Crystal record: Ru2Ni3Si10 (I4/mmm)

This crystal was derived from Ru2Co3Si10 (I4/mmm; itself made from CoSi2 by substitution) by replacing Co by Ni.

We optimised the atoms and lattice with plane-wave LDA in VASP, keeping the symmetry. For comparison we relaxed it with the machine-learned potential PET-OMat-S.

Computing times, on virtual CPUs of a shared server
Method | k-points | One run
LDA (VASP) | 9×9×9 | 5.4 min on 2 CPUs
SCAN (VASP) | 9×9×9 | 16 min on 8 CPUs
PET-OMat-S | n/a | under 1 s on 1 CPU
One run is the wall time to compute the 15-atom cell from scratch, at fixed geometry with those k-points, plus any analysis of its bands, orbitals and charges, which differs between methods.

A machine-learned potential finds that this structure, once disturbed, distorts and gains at least 20 meV per atom. The density of states is a broadened average over interpolated bands, and can be 20% or more from the value at the Fermi level itself. The properties listed below are for a state with no moment on Ni.

{"space_group": "I4/mmm (No. 139)", "abc_angstrom": [3.813, 3.813, 27.9], "angles": [90, 90, 90], "sites": [["Si", "8g", 0, 0.5, 0.0475], ["Si", "8g", 0, 0.5, 0.1427], ["Si", "4d", 0, 0.5, 0.25], ["Ni", "4e", 0, 0, 0.4074], ["Ni", "2a", 0, 0, 0], ["Ru", "4e", 0, 0, 0.1943]]}

At 0 K, PET-OMat-S finds it unstable, with imaginary vibration in a supercell of 60 atoms (down to 125i cm⁻¹).

Method | Formation energy (eV/atom) | Volume per atom (Å³) | Bulk modulus (GPa) | Density of states within 0.4 eV of E_F (states/eV per atom)
LDA | −0.430 | 13.52 | n/a | 0.32
PET-OMat-S | −0.346 | 14.09 | 159 | n/a

It has no band gap in LDA.